Cubic CaScFe4 from first principles

CaScFe4 was built from CaZrFe4 (F-43m; itself made from YFe2 by substitution) by replacing Zr by Sc.

How was it computed?
PBEsol: plane-wave DFT (GPAW), gave the structure
MACE-MPA-0: machine-learned potential, relaxed for itself

Computing times, on virtual CPUs of a shared server
Method | k-points | One run
PBEsol (GPAW) | 10×10×10 | 2.4 min on 6 CPUs
MACE-MPA-0 | n/a | under 1 s on 1 CPU
One run is the wall time to compute the 6-atom cell from scratch, at fixed geometry with those k-points, plus any analysis of its bands, orbitals and charges, which differs between methods.

The density of states is a broadened average over interpolated bands, and can be 20% or more from the value at the Fermi level itself. Bulk CaScFe4 was computed with parallel spins. At its relaxed geometry under PBEsol, one antiparallel start ends about 130 meV per magnetic atom higher, and no other order was tried.

What does the calculation predict?
Formation energy (eV/atom): PBEsol gives 0.039, MACE-MPA-0 gives 0.053
Spin moment per atom (μB): PBEsol gives 0.90
Volume per atom (Å³): PBEsol gives 14.24, MACE-MPA-0 gives 15.40
Bulk modulus (GPa): MACE-MPA-0 gives 91
Density of states at E_F (states/eV per atom): PBEsol gives 0.86

It has no band gap in PBEsol, and the states at the Fermi level are mainly Fe d.

What is known of its stability?
At 0 K, MACE-MPA-0 finds no imaginary vibration in a supercell of 48 atoms. In PBEsol it is unstable against its elements.

Where are the atoms?
data_CaScFe4
_symmetry_space_group_name_H-M 'F-43m'
_symmetry_Int_Tables_number 216
_cell_length_a 6.991
_cell_length_b 6.991
_cell_length_c 6.991
_cell_angle_alpha 90
_cell_angle_beta 90
_cell_angle_gamma 90
loop_
_atom_site_label
_atom_site_fract_x
_atom_site_fract_y
_atom_site_fract_z
Ca1 0 0 0.5
Fe1 0.1247 0.1247 0.1247
Sc1 0.25 0.25 0.75